Relaxed structures: Si3N4

In Si3N4, one Si atom in 24 was replaced by Al or Ce. All runs used one cell of 56 atoms, in which the atoms and the lattice relaxed.

Al substituting for Si in Si3N4 (I-43d), 1 in 24, spin-polarized, relaxed in PBEsol:
{"group": "I-4", "cell": {"a": 9.143, "c": 12.966}, "sites": [["Al", "2d", 0, 0.5, 0.75], ["N", "8g", 0.0899, 0.8738, 0.4222], ["N", "8g", 0.0944, 0.3754, 0.1719], ["N", "8g", 0.0951, 0.8765, 0.923], ["N", "8g", 0.1012, 0.3675, 0.6685], ["N", "8g", 0.1233, 0.3452, 0.9526], ["N", "8g", 0.1239, 0.8445, 0.2028], ["N", "8g", 0.1239, 0.8437, 0.7033], ["N", "8g", 0.1267, 0.3435, 0.4514], ["Si", "2a", 0, 0, 0], ["Si", "2b", 0, 0, 0.5], ["Si", "2c", 0, 0.5, 0.25], ["Si", "8g", 0.0611, 0.6866, 0.4378], ["Si", "8g", 0.0634, 0.1874, 0.187], ["Si", "8g", 0.065, 0.1859, 0.6864], ["Si", "8g", 0.0654, 0.6887, 0.9382], ["Si", "8g", 0.2484, 0.2509, 0.8741]]}

Ce substituting for Si in Si3N4 (I-43d), 1 in 24, relaxed in PBEsol:
{"group": "I-4", "cell": {"a": 9.203, "c": 13.089}, "sites": [["Ce", "2d", 0, 0.5, 0.75], ["N", "8g", 0.0799, 0.87, 0.4237], ["N", "8g", 0.0945, 0.3763, 0.1709], ["N", "8g", 0.0975, 0.8809, 0.9248], ["N", "8g", 0.1179, 0.3486, 0.9492], ["N", "8g", 0.1189, 0.3472, 0.6577], ["N", "8g", 0.1201, 0.84, 0.7045], ["N", "8g", 0.1212, 0.8439, 0.2035], ["N", "8g", 0.1304, 0.3427, 0.4476], ["Si", "2a", 0, 0, 0], ["Si", "2b", 0, 0, 0.5], ["Si", "2c", 0, 0.5, 0.25], ["Si", "8g", 0.0579, 0.6838, 0.4391], ["Si", "8g", 0.0659, 0.188, 0.1865], ["Si", "8g", 0.0701, 0.1743, 0.6832], ["Si", "8g", 0.0706, 0.6964, 0.944], ["Si", "8g", 0.246, 0.2526, 0.8717]]}
